Crystal record: Co6AgIr (P-6m2)

This crystal was derived from Co (P63/mmc) by replacing 25% of the Co by Ir in an ordered pattern, then making a 1 + 1 superlattice of Ir and Ag (0001) planes.

How was it computed?
We optimised the atoms and lattice with plane-wave PBE in VASP, keeping the symmetry. We then ran r2SCAN (VASP) on the result. For comparison we relaxed it with the machine-learned potential PET-OMat-S.

Computing times, on virtual CPUs of a shared server
Method | k-points | One run
PBE (VASP) | 9×8×8 | 2.1 min on 2 CPUs
r2SCAN (VASP) | 9×8×8 | 6.4 min on 6 CPUs
PET-OMat-S | n/a | under 1 s on 1 CPU
One run is the wall time to compute the 8-atom cell from scratch, at fixed geometry with those k-points, plus any analysis of its bands, orbitals and charges, which differs between methods.

The density of states is a broadened average over interpolated bands, and can be 20% or more from the value at the Fermi level itself. The spins were started parallel, and another order may lie lower.

What does the calculation predict?
Property | PBE | PET-OMat-S | r2SCAN
Formation energy (eV/atom) | 0.150 | 0.157 | n/a
Spin moment per atom (μB) | 1.34 | n/a | 1.49
Volume per atom (Å³) | 12.21 | 12.23 | n/a
Bulk modulus (GPa) | n/a | 167 | n/a
Density of states within 0.4 eV of E_F (states/eV per atom) | 1.08 | n/a | 0.78

It has no band gap in PBE, and the states at the Fermi level are mainly Co d.

What is known of its stability?
At 0 K, PET-OMat-S finds no imaginary vibration in a supercell of 64 atoms. In PBE it is unstable against its elements.

Where are the atoms?
data_Co6AgIr
_symmetry_space_group_name_H-M 'P-6m2'
_symmetry_Int_Tables_number 187
_cell_length_a 5.207
_cell_length_b 5.207
_cell_length_c 4.159
_cell_angle_alpha 90
_cell_angle_beta 90
_cell_angle_gamma 120
loop_
_atom_site_label
_atom_site_fract_x
_atom_site_fract_y
_atom_site_fract_z
Co1 0.5061 0.0122 0.5
Ag1 0 0 0.5
Co2 0.3544 0.1772 0
Ir1 0.3333 0.6667 0